Trigonal Ge5S4Se6 from first principles

This crystal was derived from Sn5S4Se6 (P3m1; itself made from SnSe2 by substitution) by replacing Sn by Ge.

We optimised the atoms and lattice with plane-wave r2SCAN+D3(BJ) in VASP, keeping the symmetry. We then ran the hybrid HSE06+D3(BJ) (VASP) and MS0 (VASP) on the result. For comparison we relaxed it with rev-vdW-DF2 (VASP).

Computing times, on virtual CPUs of a shared Intel Xeon server
Method | k-points | One run
r2SCAN+D3(BJ) (VASP) | 9×9×1 | not given
r2SCAN+D3(BJ) (GPAW) | 9×9×1 | 7.7 min on 8 CPUs
rev-vdW-DF2 (VASP) | 9×9×1 | not given
MS0 (VASP) | 9×9×1 | not given
HSE06+D3(BJ) (VASP) | 10×10×1 | not given
One run is the wall time to compute the 15-atom cell from scratch, at fixed geometry with those k-points, plus any analysis of its bands, orbitals and charges, which differs between methods. HSE06+D3(BJ) (VASP) takes its exact exchange from every second k-point along each axis.

The formation energy's elemental references include the S8 molecule. MS0 is the first meta-GGA “made simple”. MS0 typically makes a semiconductor's gap 0.6 eV too narrow. The density of states is a broadened average over interpolated bands, and can be 20% or more from the value at the Fermi level itself.

The crystal is trigonal, P3m1 (No. 156), with a = 3.519 Å, c = 30.125 Å. Its sites are S 1b (1/3, 2/3, 0.2493), 1b (1/3, 2/3, 0.4475), 1b (1/3, 2/3, 0.6457), 1c (2/3, 1/3, 0.9521); Se 1c (2/3, 1/3, 0.1544), 1b (1/3, 2/3, 0.0471), 1c (2/3, 1/3, 0.3527), 1c (2/3, 1/3, 0.5508), 1c (2/3, 1/3, 0.7486), 1b (1/3, 2/3, 0.8489); Ge 1a (0, 0, 0.9973), 1a (0, 0, 0.2042), 1a (0, 0, 0.4023), 1a (0, 0, 0.6004), 1a (0, 0, 0.7987).

Property | r2SCAN+D3(BJ) | HSE06+D3(BJ) | rev-vdW-DF2 | MS0
Band gap (eV) | 0.03 | 0.18 | 0.00 | 0.00
Formation energy (eV/atom) | −0.225 | n/a | −0.191 | n/a
Volume per atom (Å³) | 21.54 | n/a | 21.69 | n/a
Density of states within 0.4 eV of E_F (states/eV per atom) | n/a | n/a | 0.29 | 0.12